Relaxed structures: ScInZr2N4

In ScInZr2N4, one In atom in 4 was replaced by Al, Ga or Cd. All runs used one cell of 32 atoms, in which the atoms and the lattice relaxed.

ScInZr2N4 (R3m), relaxed in r2SCAN (VASP):
{"group": "R3m", "cell": {"a": 3.252, "c": 31.73}, "sites": [["In", "3a", 0, 0, 0.8731], ["N", "3a", 0, 0, 0], ["N", "3a", 0, 0, 0.2515], ["N", "3a", 0, 0, 0.4982], ["N", "3a", 0, 0, 0.7512], ["Sc", "3a", 0, 0, 0.1238], ["Zr", "3a", 0, 0, 0.3745], ["Zr", "3a", 0, 0, 0.6276]]}

ScInZr2N4 (R3m), relaxed in PBEsol (VASP):
{"group": "R3m", "cell": {"a": 3.231, "c": 31.526}, "sites": [["In", "3a", 0, 0, 0.1271], ["N", "3a", 0, 0, 0.2488], ["N", "3a", 0, 0, 0.5022], ["N", "3a", 0, 0, 0.7481], ["N", "3a", 0, 0, 0.9998], ["Sc", "3a", 0, 0, 0.8764], ["Zr", "3a", 0, 0, 0.3724], ["Zr", "3a", 0, 0, 0.6252]]}

Al substituting for In in ScInZr2N4 (R3m), 1 in 4, relaxed in r2SCAN (VASP):
{"group": "R3m", "cell": {"a": 6.464, "c": 31.455}, "sites": [["Al", "3a", 0, 0, 0.1282], ["In", "9b", 0.0005, 0.5002, 0.1268], ["N", "3a", 0, 0, 0.0003], ["N", "3a", 0, 0, 0.2488], ["N", "3a", 0, 0, 0.5018], ["N", "3a", 0, 0, 0.7487], ["N", "9b", 0.0158, 0.5079, 0.7509], ["N", "9b", 0.1667, 0.3333, 0.334], ["N", "9b", 0.1679, 0.3358, 0.5812], ["N", "9b", 0.1772, 0.3543, 0.8321], ["Sc", "3a", 0, 0, 0.8759], ["Sc", "9b", 0.002, 0.501, 0.8751], ["Zr", "3a", 0, 0, 0.3732], ["Zr", "3a", 0, 0, 0.6254], ["Zr", "9b", 0.0002, 0.5001, 0.6255], ["Zr", "9b", 0.1682, 0.3363, 0.707]]}

Al substituting for In in ScInZr2N4 (R3m), 1 in 4, relaxed in PBEsol (VASP):
{"group": "R3m", "cell": {"a": 6.424, "c": 31.253}, "sites": [["Al", "3a", 0, 0, 0.8719], ["In", "9b", 0.1669, 0.3337, 0.2063], ["N", "3a", 0, 0, 0.2516], ["N", "3a", 0, 0, 0.4978], ["N", "3a", 0, 0, 0.7511], ["N", "3a", 0, 0, 0.9999], ["N", "9b", 0.0025, 0.5012, 0.7521], ["N", "9b", 0.0208, 0.5104, 0.5008], ["N", "9b", 0.1671, 0.3342, 0.3329], ["N", "9b", 0.1746, 0.3492, 0.5827], ["Sc", "3a", 0, 0, 0.1242], ["Sc", "9b", 0.1676, 0.3352, 0.458], ["Zr", "3a", 0, 0, 0.3748], ["Zr", "3a", 0, 0, 0.6266], ["Zr", "9b", 0.0023, 0.5012, 0.6265], ["Zr", "9b", 0.1668, 0.3335, 0.7081]]}

Ga substituting for In in ScInZr2N4 (R3m), 1 in 4, relaxed in r2SCAN (VASP):
{"group": "R3m", "cell": {"a": 6.475, "c": 31.55}, "sites": [["Ga", "3a", 0, 0, 0.8704], ["In", "9b", 0.1671, 0.3342, 0.2068], ["N", "3a", 0, 0, 0.2514], ["N", "3a", 0, 0, 0.4982], ["N", "3a", 0, 0, 0.7512], ["N", "3a", 0, 0, 0.9998], ["N", "9b", 0.0019, 0.5009, 0.7519], ["N", "9b", 0.013, 0.5065, 0.5002], ["N", "9b", 0.1669, 0.3338, 0.3329], ["N", "9b", 0.1707, 0.3414, 0.5836], ["Sc", "3a", 0, 0, 0.124], ["Sc", "9b", 0.167, 0.3341, 0.4578], ["Zr", "3a", 0, 0, 0.3746], ["Zr", "3a", 0, 0, 0.6272], ["Zr", "9b", 0.0027, 0.5014, 0.6266], ["Zr", "9b", 0.167, 0.334, 0.7079]]}

Ga substituting for In in ScInZr2N4 (R3m), 1 in 4, relaxed in PBEsol (VASP):
{"group": "R3m", "cell": {"a": 6.435, "c": 31.349}, "sites": [["Ga", "3a", 0, 0, 0.1299], ["In", "9b", 0.0009, 0.5004, 0.1267], ["N", "3a", 0, 0, 0], ["N", "3a", 0, 0, 0.2488], ["N", "3a", 0, 0, 0.5022], ["N", "3a", 0, 0, 0.7483], ["N", "9b", 0.0009, 0.5004, 0.0002], ["N", "9b", 0.008, 0.504, 0.7494], ["N", "9b", 0.1676, 0.3352, 0.5815], ["N", "9b", 0.1732, 0.3464, 0.8335], ["Sc", "3a", 0, 0, 0.876], ["Sc", "9b", 0.0006, 0.5003, 0.8758], ["Zr", "3a", 0, 0, 0.3729], ["Zr", "3a", 0, 0, 0.6252], ["Zr", "9b", 0.0005, 0.5003, 0.6252], ["Zr", "9b", 0.1678, 0.3357, 0.7066]]}

Cd substituting for In in ScInZr2N4 (R3m), 1 in 4, relaxed in r2SCAN (VASP):
{"group": "R3m", "cell": {"a": 6.508, "c": 31.818}, "sites": [["Cd", "3a", 0, 0, 0.1272], ["In", "9b", 0.167, 0.334, 0.4606], ["N", "3a", 0, 0, 0.2489], ["N", "3a", 0, 0, 0.5016], ["N", "3a", 0, 0, 0.7484], ["N", "3a", 0, 0, 0], ["N", "9b", 0.0023, 0.5011, 0.2496], ["N", "9b", 0.0087, 0.5044, 0.5035], ["N", "9b", 0.1682, 0.3363, 0.333], ["N", "9b", 0.1712, 0.3423, 0.0798], ["Sc", "3a", 0, 0, 0.876], ["Sc", "9b", 0.0029, 0.5015, 0.8752], ["Zr", "3a", 0, 0, 0.3724], ["Zr", "3a", 0, 0, 0.6247], ["Zr", "9b", 0.0003, 0.5001, 0.6251], ["Zr", "9b", 0.1678, 0.3355, 0.7067]]}

Cd substituting for In in ScInZr2N4 (R3m), 1 in 4, relaxed in PBEsol (VASP):
{"group": "R3m", "cell": {"a": 6.467, "c": 31.603}, "sites": [["Cd", "3a", 0, 0, 0.1274], ["In", "9b", 0.167, 0.3339, 0.4607], ["N", "3a", 0, 0, 0.2489], ["N", "3a", 0, 0, 0.5021], ["N", "3a", 0, 0, 0.748], ["N", "3a", 0, 0, 0.9998], ["N", "9b", 0.002, 0.501, 0.2496], ["N", "9b", 0.0083, 0.5042, 0.5038], ["N", "9b", 0.1681, 0.3361, 0.3329], ["N", "9b", 0.1709, 0.3419, 0.0796], ["Sc", "3a", 0, 0, 0.8763], ["Sc", "9b", 0.0029, 0.5015, 0.8753], ["Zr", "3a", 0, 0, 0.3723], ["Zr", "3a", 0, 0, 0.6246], ["Zr", "9b", 0.0003, 0.5001, 0.625], ["Zr", "9b", 0.1677, 0.3354, 0.7066]]}
